Relaxed structures: InGaAs2

In InGaAs2, every As atom was replaced by P or Sb. Each began in the structure of InGaAs2, and the atoms and the lattice relaxed within its symmetry.

InGaP2 (P-4m2), held on the lattice of InGaAs2, relaxed in PBE (VASP):
{"group": "P-4m2", "cell": {"a": 4.214, "c": 5.996}, "sites": [["Ga", "1b", 0.5, 0.5, 0], ["In", "1d", 0, 0, 0.5], ["P", "2g", 0, 0.5, 0.2311]]}
